Relaxed structures: AlAs

In AlAs, one Al atom in 18 was replaced by Be, Zn or Ge. All runs used one cell of 36 atoms, in which the atoms and the lattice relaxed.

Be substituting for Al in AlAs (P63mc), 1 in 18, relaxed in r2SCAN (VASP):
{"group": "R3m", "cell": {"a": 11.96, "c": 19.672}, "sites": [["Al", "3a", 0, 0, 0.5555], ["Al", "3a", 0, 0, 0.8894], ["Al", "9b", 0.2179, 0.109, 0.0567], ["Al", "9b", 0.2215, 0.1108, 0.3863], ["Al", "9b", 0.2221, 0.4442, 0.389], ["Al", "18c", 0.004, 0.3359, 0.8895], ["As", "3a", 0, 0, 0.1047], ["As", "3a", 0, 0, 0.4309], ["As", "3a", 0, 0, 0.7644], ["As", "9b", 0.2092, 0.1046, 0.2616], ["As", "9b", 0.2221, 0.4441, 0.2641], ["As", "9b", 0.2221, 0.4443, 0.598], ["As", "18c", 0.0007, 0.3334, 0.0975], ["Be", "3a", 0, 0, 0.2215]]}

Be substituting for Al in AlAs (P63mc), 1 in 18, relaxed in PBE (VASP):
{"group": "R3m", "cell": {"a": 12.073, "c": 19.838}, "sites": [["Al", "3a", 0, 0, 0.2223], ["Al", "3a", 0, 0, 0.5562], ["Al", "9b", 0.2176, 0.1088, 0.7235], ["Al", "9b", 0.2214, 0.1107, 0.0528], ["Al", "9b", 0.2221, 0.4441, 0.0557], ["Al", "18c", 0.0044, 0.336, 0.5563], ["As", "3a", 0, 0, 0.0976], ["As", "3a", 0, 0, 0.431], ["As", "3a", 0, 0, 0.7722], ["As", "9b", 0.2077, 0.1039, 0.928], ["As", "9b", 0.222, 0.444, 0.9307], ["As", "9b", 0.2221, 0.4443, 0.2647], ["As", "18c", 0.0008, 0.3334, 0.7641], ["Be", "3a", 0, 0, 0.8883]]}

Zn substituting for Al in AlAs (P63mc), 1 in 18, relaxed in r2SCAN (VASP):
{"group": "R3m", "cell": {"a": 12.01, "c": 19.757}, "sites": [["Al", "3a", 0, 0, 0.5554], ["Al", "3a", 0, 0, 0.8893], ["Al", "9b", 0.2202, 0.1101, 0.0553], ["Al", "9b", 0.2217, 0.4435, 0.0549], ["Al", "9b", 0.2221, 0.4442, 0.389], ["Al", "18c", 0.0019, 0.3342, 0.8893], ["As", "3a", 0, 0, 0.0975], ["As", "3a", 0, 0, 0.4306], ["As", "3a", 0, 0, 0.7643], ["As", "9b", 0.2216, 0.1108, 0.2644], ["As", "9b", 0.2219, 0.4439, 0.5972], ["As", "9b", 0.2221, 0.4442, 0.2641], ["As", "18c", 0.0005, 0.3336, 0.7644], ["Zn", "3a", 0, 0, 0.2214]]}

Zn substituting for Al in AlAs (P63mc), 1 in 18, relaxed in PBE (VASP):
{"group": "R3m", "cell": {"a": 12.132, "c": 19.936}, "sites": [["Al", "3a", 0, 0, 0.2221], ["Al", "3a", 0, 0, 0.556], ["Al", "9b", 0.2201, 0.1101, 0.7219], ["Al", "9b", 0.2216, 0.4433, 0.7217], ["Al", "9b", 0.2221, 0.4442, 0.0557], ["Al", "18c", 0.002, 0.3341, 0.5561], ["As", "3a", 0, 0, 0.0972], ["As", "3a", 0, 0, 0.4309], ["As", "3a", 0, 0, 0.7641], ["As", "9b", 0.2215, 0.1107, 0.9311], ["As", "9b", 0.2219, 0.4439, 0.2638], ["As", "9b", 0.222, 0.4441, 0.9307], ["As", "18c", 0.0006, 0.3336, 0.4311], ["Zn", "3a", 0, 0, 0.8881]]}

Ge substituting for Al in AlAs (P63mc), 1 in 18, spin-polarized, relaxed in r2SCAN (VASP):
{"group": "R3m", "cell": {"a": 12.049, "c": 19.754}, "sites": [["Al", "3a", 0, 0, 0.2217], ["Al", "3a", 0, 0, 0.556], ["Al", "9b", 0.2216, 0.4433, 0.7228], ["Al", "9b", 0.2217, 0.4433, 0.389], ["Al", "9b", 0.2219, 0.1109, 0.3889], ["Al", "18c", 0.0004, 0.3348, 0.8888], ["As", "3a", 0, 0, 0.0964], ["As", "3a", 0, 0, 0.431], ["As", "3a", 0, 0, 0.7618], ["As", "9b", 0.2187, 0.4375, 0.5982], ["As", "9b", 0.222, 0.111, 0.2639], ["As", "9b", 0.2221, 0.1111, 0.5976], ["As", "18c", 0.0005, 0.3337, 0.0975], ["Ge", "3a", 0, 0, 0.8901]]}

Ge substituting for Al in AlAs (P63mc), 1 in 18, spin-polarized, relaxed in PBE (VASP):
{"group": "R3m", "cell": {"a": 12.173, "c": 19.938}, "sites": [["Al", "3a", 0, 0, 0.5551], ["Al", "3a", 0, 0, 0.8893], ["Al", "9b", 0.2216, 0.4432, 0.0562], ["Al", "9b", 0.2216, 0.4433, 0.7223], ["Al", "9b", 0.2219, 0.1109, 0.7223], ["Al", "18c", 0.0004, 0.3349, 0.2222], ["As", "3a", 0, 0, 0.0948], ["As", "3a", 0, 0, 0.4298], ["As", "3a", 0, 0, 0.7643], ["As", "9b", 0.2186, 0.4373, 0.9316], ["As", "9b", 0.222, 0.111, 0.5972], ["As", "9b", 0.222, 0.111, 0.9308], ["As", "18c", 0.0004, 0.3337, 0.4308], ["Ge", "3a", 0, 0, 0.2235]]}
